Relaxed structures: TiSi

Films of TiSi with (100) faces were cut to different thicknesses. Each has the bulk's composition, and bare surfaces. The in-plane lattice was held at the bulk's, and all atoms relaxed.

TiSi (Pnma), relaxed in r2SCAN+rVV10:
{"group": "Pnma", "cell": {"a": 6.489, "b": 3.628, "c": 4.981}, "sites": [["Si", "4c", 0.044, 0.25, 0.6449], ["Ti", "4c", 0.1759, 0.25, 0.1285]]}

The (100) surface of TiSi (Pnma), 6.5 Å film, relaxed in r2SCAN+rVV10:
8
Lattice="3.6282 0 0 0 4.9813 0 0 0 18.5687" pbc="T T F"
Ti 0.907 0.585 6.874
Si 0.907 3.136 7.167
Si 2.721 1.852 7.973
Ti 2.721 4.389 8.797
Ti 0.907 1.898 9.771
Si 0.907 4.343 10.596
Si 2.721 0.645 11.402
Ti 2.721 3.076 11.694

The (100) surface of TiSi (Pnma), 9.8 Å film, relaxed in r2SCAN+rVV10:
12
Lattice="3.6282 0 0 0 4.9813 0 0 0 21.8356" pbc="T T F"
Ti 0.907 0.554 6.859
Si 0.907 3.104 7.181
Si 2.721 1.801 7.966
Ti 2.721 4.357 8.807
Ti 0.907 1.847 9.77
Si 0.907 4.272 10.627
Si 2.721 0.709 11.208
Ti 2.721 3.134 12.066
Ti 0.907 0.624 13.028
Si 0.907 3.18 13.87
Si 2.721 1.877 14.654
Ti 2.721 4.427 14.976

The (100) surface of TiSi (Pnma), 13.1 Å film, relaxed in r2SCAN+rVV10:
16
Lattice="3.6282 0 0 0 4.9813 0 0 0 25.1026" pbc="T T F"
Ti 0.907 0.575 6.875
Si 0.907 3.129 7.204
Si 2.721 1.824 7.977
Ti 2.721 4.381 8.818
Ti 0.907 1.86 9.787
Si 0.907 4.283 10.633
Si 2.721 0.73 11.217
Ti 2.721 3.143 12.065
Ti 0.907 0.652 13.038
Si 0.907 3.22 13.886
Si 2.721 1.792 14.47
Ti 2.721 4.351 15.316
Ti 0.907 1.891 16.285
Si 0.907 4.315 17.126
Si 2.721 0.639 17.898
Ti 2.721 3.066 18.227

The (100) surface of TiSi (Pnma), 16.3 Å film, relaxed in r2SCAN+rVV10:
20
Lattice="3.6282 0 0 0 4.9813 0 0 0 28.3695" pbc="T T F"
Ti 0.907 0.556 6.883
Si 0.907 3.109 7.214
Si 2.721 1.803 7.986
Ti 2.721 4.362 8.829
Ti 0.907 1.839 9.796
Si 0.907 4.262 10.646
Si 2.721 0.712 11.225
Ti 2.721 3.122 12.081
Ti 0.907 0.641 13.049
Si 0.907 3.209 13.895
Si 2.721 1.772 14.475
Ti 2.721 4.34 15.321
Ti 0.907 1.859 16.289
Si 0.907 4.269 17.145
Si 2.721 0.719 17.723
Ti 2.721 3.142 18.574
Ti 0.907 0.62 19.54
Si 0.907 3.178 20.384
Si 2.721 1.873 21.156
Ti 2.721 4.426 21.487
